Crystal record: PSbO4 (Cmmm)

PSbO4 was derived from BiNbO4 (Cmmm; itself made from VO2 by substitution) by replacing Bi by P, then replacing Nb by Sb.

The DFT code relaxed the cell in PBEsol, with the DFT code's soft PAW datasets, plane waves to 420 eV, Gaussian smearing of 0.1 eV. A copy was also relaxed with the machine-learned potential SevenNet-0.

Computing times, on virtual CPUs of a shared Intel Xeon (Granite Rapids) server
Method | k-points | One run
PBEsol | 8×8×14 | 46 s on 1 CPU
r2SCAN | 8×8×14 | 84 s on 1 CPU
HSE06 | 4×4×8 | 62 s on 2 CPUs
SevenNet-0 | n/a | under 1 s on 1 CPU
One run is the wall time to compute the 6-atom cell from scratch, at fixed geometry with those k-points, plus any analysis of its bands, orbitals and charges, which differs between methods.

A machine-learned potential finds that this structure, once disturbed, distorts and gains at least 308 meV per atom. The density of states is a broadened average over interpolated bands, and can be 20% or more from the value at the Fermi level itself. The formation energy's elemental references include orthorhombic P.

Property | PBEsol | SevenNet-0
Formation energy (eV/atom) | −1.380 | n/a
Volume per atom (Å³) | 10.82 | 11.05
Bulk modulus (GPa) | 183 | n/a
Density of states at E_F (states/eV per atom) | 0.07 | n/a
Shear modulus (GPa) | 71 | n/a
Highest phonon at Γ (cm⁻¹) | 758 | 776

It has no band gap in PBEsol.

A sample of this composition has been made, with a cell that fits P21/m (Pereira et al., 2019).

At 0 K, PBEsol finds no imaginary vibration at the zone centre, though SevenNet-0 finds it unstable, with imaginary vibration at the zone centre (down to 375i cm⁻¹).

The crystal is orthorhombic (Cmmm). Its primitive cell in POSCAR format:
PSbO4
1.0
3.4287 -3.4004 0
3.4287 3.4004 0
0 0 2.7835
O Sb P
4 1 1
Direct
0.6686 0.3314 0
0.3314 0.6686 0
0.7395 0.7395 0.5
0.2605 0.2605 0.5
0 0 0
0.5 0.5 0.5